Relaxed structures: Ca8Sb5P

One point defect at a time was put into Ca8Sb5P: Ca vacancy (site 2 of 2); B interstitial. The perfect cell has 28 atoms. Its lattice was held, and the atoms relaxed.

A neutral Ca vacancy (site 2 of 2) in Ca8Sb5P (I-4), 28-atom cell, relaxed in r2SCAN (VASP):
27
Lattice="9.3268 0 0 0 9.3268 0 0 0 9.4449" pbc="T T T"
Ca 0.655 6.213 0.33
Ca 8.78 2.919 0.59
Sb 2.421 3.556 1.365
Sb 6.952 5.699 1.367
Ca 5.393 2.746 1.582
P 4.68 0.012 1.985
Ca 4.013 6.577 2.146
Ca 7.533 8.567 2.693
Ca 1.846 0.593 2.833
Sb 1.028 6.926 3.419
Sb 7.999 2.201 3.584
Ca 1.56 3.957 4.364
Ca 7.758 5.187 4.372
Ca 5.195 1.011 4.927
Sb 4.298 6.222 5.591
Sb 6.725 7.747 5.764
Sb 2.307 1.316 5.884
Ca 0.935 7.594 6.465
Ca 8.688 1.937 6.627
P 0.116 4.749 7.105
Ca 2.885 3.956 7.728
Ca 6.696 5.226 7.806
Sb 5.795 2.299 7.923
Sb 3.627 6.981 8.244
Ca 3.074 0.715 8.944
Ca 6.292 8.684 8.913
Sb 0.022 9.253 9.288

A neutral Ca vacancy (site 2 of 2) in Ca8Sb5P (I-4), 28-atom cell, relaxed in PBEsol (VASP):
27
Lattice="9.209 0 0 0 9.209 0 0 0 9.3231" pbc="T T T"
Ca 0.658 6.134 0.311
Ca 8.67 2.902 0.523
Sb 2.393 3.519 1.347
Sb 6.88 5.629 1.368
Ca 5.338 2.72 1.57
P 4.621 0.013 1.964
Ca 3.965 6.48 2.121
Ca 7.436 8.453 2.678
Ca 1.799 0.58 2.795
Sb 0.995 6.813 3.365
Sb 7.936 2.173 3.502
Ca 1.545 3.894 4.32
Ca 7.628 5.1 4.362
Ca 5.114 0.994 4.852
Sb 4.22 6.185 5.467
Sb 6.688 7.69 5.727
Sb 2.263 1.267 5.826
Ca 0.922 7.478 6.379
Ca 8.551 1.869 6.521
P 0.109 4.666 7.02
Ca 2.863 3.913 7.612
Ca 6.592 5.191 7.711
Sb 5.712 2.284 7.811
Sb 3.602 6.903 8.151
Ca 3.04 0.711 8.84
Ca 6.222 8.592 8.816
Sb 0.032 9.135 9.18

A neutral B interstitial in Ca8Sb5P (I-4), 28-atom cell, relaxed in r2SCAN (VASP):
29
Lattice="9.3268 0 0 0 9.3268 0 0 0 9.4449" pbc="T T T"
Sb 0.056 9.324 0.183
Ca 0.71 6.306 0.629
Ca 8.571 2.943 0.677
Sb 7.019 5.766 1.011
Sb 2.265 3.562 1.143
Ca 5.209 2.79 1.87
Ca 4.098 6.409 1.892
P 4.574 9.267 2.53
Ca 7.449 8.659 2.811
Ca 1.72 0.662 2.96
Sb 8.118 2.221 3.651
Sb 0.928 7.034 3.83
Ca 7.383 5.128 3.904
Ca 1.527 3.991 4.241
Sb 4.53 4.678 4.682
Ca 5.324 1.694 5.165
Ca 4.079 7.719 5.187
B 9.012 6.282 5.621
Sb 7.317 7.869 5.923
Sb 2.372 1.263 5.996
Ca 8.717 1.809 6.676
P 0.081 4.882 6.771
Ca 1.031 8.006 7.002
Ca 6.473 5.199 7.437
Ca 2.98 4.047 7.518
Sb 5.913 2.228 8.241
Sb 3.64 7 8.284
Ca 6.407 8.529 8.935
Ca 3.144 0.711 9.14

A neutral B interstitial in Ca8Sb5P (I-4), 28-atom cell, relaxed in PBEsol (VASP):
29
Lattice="9.209 0 0 0 9.209 0 0 0 9.3231" pbc="T T T"
Sb 0.049 0.003 0.179
Ca 8.466 2.927 0.641
Ca 0.692 6.215 0.59
Sb 6.905 5.693 0.985
Sb 2.241 3.517 1.149
Ca 5.156 2.762 1.847
Ca 4.013 6.329 1.883
P 4.516 9.154 2.482
Ca 7.349 8.543 2.76
Ca 1.7 0.665 2.92
Sb 8.032 2.187 3.596
Ca 7.286 5.068 3.844
Sb 0.903 6.955 3.767
Ca 1.488 3.952 4.21
Sb 4.464 4.612 4.629
Ca 5.278 1.653 5.088
Ca 4.031 7.627 5.12
B 8.887 6.19 5.556
Sb 7.22 7.792 5.845
Sb 2.356 1.239 5.918
Ca 8.618 1.787 6.599
P 0.109 4.815 6.746
Ca 1.019 7.888 6.908
Ca 6.41 5.136 7.315
Ca 2.953 3.984 7.437
Sb 5.827 2.208 8.128
Sb 3.607 6.9 8.177
Ca 6.315 8.43 8.827
Ca 3.105 0.693 9.034
